Crystal record: BeZnCd2SeTe3 (Amm2)

BeZnCd2SeTe3 was derived from BeZn3SeTe3 (Amm2; itself made from ZnTe by substitution) by replacing 66.7% of the Zn by Cd in an ordered pattern.

The DFT code relaxed the cell in r2SCAN, with the DFT code's soft PAW datasets, plane waves to 500 eV, Gaussian smearing of 0.02 eV. That geometry also served for the hybrid HSE06. A copy was also relaxed with PBEsol.

Computing times, on virtual CPUs of a shared AMD EPYC server
Method | k-points | One run
r2SCAN | 7×4×4 | 83 s on 1 CPU
PBEsol | 7×4×4 | 58 s on 1 CPU
HSE06 | 4×2×2 | 76 s on 1 CPU
One run is the wall time to compute the 8-atom cell from scratch, at fixed geometry with those k-points, plus any analysis of its bands, orbitals and charges, which differs between methods.

Spin-orbit coupling is left out of the properties listed below, though the crystal holds Te.

Band gap (eV): r2SCAN gives 1.21, HSE06 gives 1.63, PBEsol gives 0.72
Formation energy (eV/atom): r2SCAN gives −0.563, PBEsol gives −0.403
Volume per atom (Å³): r2SCAN gives 28.56, PBEsol gives 27.78
Bulk modulus (GPa): PBEsol gives 50
Harmonic-mean electron mass (m_e): r2SCAN gives 0.133, PBEsol gives 0.096

In r2SCAN the gap is direct; the valence edge is mainly Te p; the conduction edge is mainly Zn s and Cd s.

At 0 K, r2SCAN finds no imaginary vibration at the zone centre. Its r2SCAN energy of mixing from BeZn3SeTe3 and BeCd3SeTe3 in the Amm2 structure is +10 meV/atom.

data_BeZnCd2SeTe3
_symmetry_space_group_name_H-M 'Amm2'
_symmetry_Int_Tables_number 38
_cell_length_a 4.272
_cell_length_b 8.594
_cell_length_c 12.447
_cell_angle_alpha 90
_cell_angle_beta 90
_cell_angle_gamma 90
loop_
_atom_site_label
_atom_site_fract_x
_atom_site_fract_y
_atom_site_fract_z
Be1 0.5 0 0.2503
Cd1 0 0.2579 0.0048
Zn1 0.5 0 0.7423
Se1 0 0 0.6369
Te1 0.5 0.2393 0.3588
Te2 0 0 0.1434